Crystal record: Sc4Li3AgSe8 (I-4)

This crystal was built from ScAgSe2 (P-421m) by replacing 75% of the Ag by Li in an ordered pattern.

Method
VASP relaxed the cell in HSE06, with PBE PAW potentials (Li_sv, Sc_sv, Se, Ag), a 520 eV cutoff, Gaussian smearing of 0.02 eV, 25% exact exchange screened at 0.2 1/Å, and energies, forces and stresses corrected to twice the k-points along each axis by r2SCAN's change. A copy was also relaxed with r2SCAN (VASP) and the machine-learned potential PET-OMat-S.

Computing times, on virtual CPUs of a shared Intel Xeon server
Method | k-points | One run
HSE06 (VASP) | 2×2×2 | 5.6 min on 8 CPUs
r2SCAN (VASP) | 4×4×4 | 7.5 min on 2 CPUs
PET-OMat-S | n/a | under 1 s on 1 CPU
One run is the wall time to compute the 16-atom cell from scratch, at fixed geometry with those k-points, plus any analysis of its bands, orbitals and charges, which differs between methods. Semilocal runs correct the energies, forces and stresses of HSE06 (VASP) for a coarse k-mesh, and a single run's time leaves them out.

The HSE06 k-mesh is coarse, which can put its gap about 0.05 eV off.

Structure
The crystal is tetragonal (I-4). Its primitive cell in POSCAR format:
Sc4Li3AgSe8
1.0
6.5555 0 3.9466
0 6.5555 3.9466
0 -6.5555 3.9466
Sc Se Li Ag
4 8 3 1
Direct
0.5005 0.8728 0.8664
0.4995 0.3669 0.3733
0.9936 0.6336 0.1331
0.0064 0.1267 0.6272
0.3004 0.3233 0.1222
0.2913 0.8174 0.6277
0.1896 0.3913 0.6826
0.201 0.8763 0.1767
0.6996 0.4227 0.6237
0.7087 0.9191 0.1087
0.8104 0.8723 0.5809
0.799 0.3778 0.0773
0 0.0128 0.0128
0 0.4872 0.4872
0.5 0.5 0
0.5 0 0.5

Properties
Property | HSE06 | r2SCAN | PET-OMat-S
Band gap (eV) | 1.58 | 1.02 | n/a
Formation energy (eV/atom) | −1.627 | −1.647 | −1.417
Volume per atom (Å³) | 21.20 | 21.31 | 21.45
Bulk modulus (GPa) | n/a | n/a | 55
Harmonic-mean electron mass (m_e) | n/a | 0.774 | n/a

In HSE06 the valence edge is mainly Se p; the conduction edge is mainly Sc d.

Stability
At 0 K, PET-OMat-S finds no imaginary vibration at the zone centre.